Relaxed structures: VWAl

In VWAl, every Al atom was replaced by Zn or In. Each began in the structure of VWAl, and the atoms and the lattice relaxed within its symmetry.

VWAl (P3m1), relaxed in PBEsol (GPAW):
{"group": "P3m1", "cell": {"a": 4.342, "c": 2.668}, "sites": [["Al", "1a", 0, 0, 0.6541], ["V", "1b", "1/3", "2/3", 0.9995], ["W", "1c", "2/3", "1/3", 0.269]]}

VWAl (P3m1), relaxed in rev-vdW-DF2 (VASP):
{"group": "P3m1", "cell": {"a": 4.354, "c": 2.677}, "sites": [["Al", "1a", 0, 0, 0.6539], ["V", "1b", "1/3", "2/3", 0.0013], ["W", "1c", "2/3", "1/3", 0.2674]]}

VWAl (P3m1), relaxed in TPSS (VASP):
{"group": "P3m1", "cell": {"a": 4.349, "c": 2.67}, "sites": [["Al", "1a", 0, 0, 0.6557], ["V", "1b", "1/3", "2/3", 0.9978], ["W", "1c", "2/3", "1/3", 0.2691]]}

VWAl (P3m1), relaxed in MS-PBEl (VASP):
{"group": "P3m1", "cell": {"a": 4.359, "c": 2.681}, "sites": [["Al", "1a", 0, 0, 0.6534], ["V", "1b", "1/3", "2/3", 0.0025], ["W", "1c", "2/3", "1/3", 0.2667]]}

VWAl (P3m1), relaxed in LDA (SIESTA):
{"group": "P3m1", "cell": {"a": 4.307, "c": 2.644}, "sites": [["Al", "1a", 0, 0, 0.6524], ["V", "1b", "1/3", "2/3", 0.0026], ["W", "1c", "2/3", "1/3", 0.2676]]}

VWZn (P3m1), relaxed in PBEsol (GPAW):
{"group": "P3m1", "cell": {"a": 4.381, "c": 2.551}, "sites": [["V", "1b", "1/3", "2/3", 0.9722], ["W", "1c", "2/3", "1/3", 0.2934], ["Zn", "1a", 0, 0, 0.657]]}

VWZn (P3m1), relaxed in rev-vdW-DF2 (VASP):
{"group": "P3m1", "cell": {"a": 4.407, "c": 2.558}, "sites": [["V", "1b", "1/3", "2/3", 0.9742], ["W", "1c", "2/3", "1/3", 0.2912], ["Zn", "1a", 0, 0, 0.6572]]}

VWZn (P3m1), relaxed in MS-PBEl (VASP):
{"group": "P3m1", "cell": {"a": 4.4, "c": 2.567}, "sites": [["V", "1b", "1/3", "2/3", 0.9725], ["W", "1c", "2/3", "1/3", 0.2899], ["Zn", "1a", 0, 0, 0.6602]]}

VWZn (P3m1), relaxed in LDA (SIESTA):
{"group": "P3m1", "cell": {"a": 4.336, "c": 2.525}, "sites": [["V", "1b", "1/3", "2/3", 0.9788], ["W", "1c", "2/3", "1/3", 0.2918], ["Zn", "1a", 0, 0, 0.652]]}

VWIn (P3m1), relaxed in PBEsol (GPAW):
{"group": "P3m1", "cell": {"a": 4.489, "c": 2.77}, "sites": [["In", "1a", 0, 0, 0.6596], ["V", "1b", "1/3", "2/3", 0.0105], ["W", "1c", "2/3", "1/3", 0.2525]]}

VWIn (P3m1), relaxed in rev-vdW-DF2 (VASP):
{"group": "P3m1", "cell": {"a": 4.512, "c": 2.787}, "sites": [["In", "1a", 0, 0, 0.6592], ["V", "1b", "1/3", "2/3", 0.0136], ["W", "1c", "2/3", "1/3", 0.2498]]}

VWIn (P3m1), relaxed in TPSS (VASP):
{"group": "P3m1", "cell": {"a": 4.508, "c": 2.779}, "sites": [["In", "1a", 0, 0, 0.6603], ["V", "1b", "1/3", "2/3", 0.0113], ["W", "1c", "2/3", "1/3", 0.251]]}

VWIn (P3m1), relaxed in MS-PBEl (VASP):
{"group": "P3m1", "cell": {"a": 4.516, "c": 2.783}, "sites": [["In", "1a", 0, 0, 0.6583], ["V", "1b", "1/3", "2/3", 0.0153], ["W", "1c", "2/3", "1/3", 0.249]]}

VWIn (P3m1), relaxed in LDA (SIESTA):
{"group": "P3m1", "cell": {"a": 4.46, "c": 2.751}, "sites": [["In", "1a", 0, 0, 0.6584], ["V", "1b", "1/3", "2/3", 0.0124], ["W", "1c", "2/3", "1/3", 0.2518]]}

VWIn (P3m1), held on the lattice of VWAl, relaxed in r2SCAN (VASP):
{"group": "P3m1", "cell": {"a": 4.355, "c": 2.682}, "sites": [["In", "1a", 0, 0, 0.6611], ["V", "1b", "1/3", "2/3", 0.0086], ["W", "1c", "2/3", "1/3", 0.2529]]}

VWIn (P3m1), held on the lattice of VWAl, relaxed in PBEsol (GPAW):
{"group": "P3m1", "cell": {"a": 4.342, "c": 2.668}, "sites": [["In", "1a", 0, 0, 0.6611], ["V", "1b", "1/3", "2/3", 0.0069], ["W", "1c", "2/3", "1/3", 0.2546]]}

VWIn (P3m1), held on the lattice of VWAl, relaxed in rev-vdW-DF2 (VASP):
{"group": "P3m1", "cell": {"a": 4.354, "c": 2.677}, "sites": [["In", "1a", 0, 0, 0.6612], ["V", "1b", "1/3", "2/3", 0.0088], ["W", "1c", "2/3", "1/3", 0.2526]]}

VWIn (P3m1), held on the lattice of VWAl, relaxed in MS-PBEl (VASP):
{"group": "P3m1", "cell": {"a": 4.359, "c": 2.681}, "sites": [["In", "1a", 0, 0, 0.6612], ["V", "1b", "1/3", "2/3", 0.009], ["W", "1c", "2/3", "1/3", 0.2524]]}

VWIn (P3m1), held on the lattice of VWAl, relaxed in LDA (SIESTA):
{"group": "P3m1", "cell": {"a": 4.307, "c": 2.644}, "sites": [["In", "1a", 0, 0, 0.6591], ["V", "1b", "1/3", "2/3", 0.0096], ["W", "1c", "2/3", "1/3", 0.2539]]}
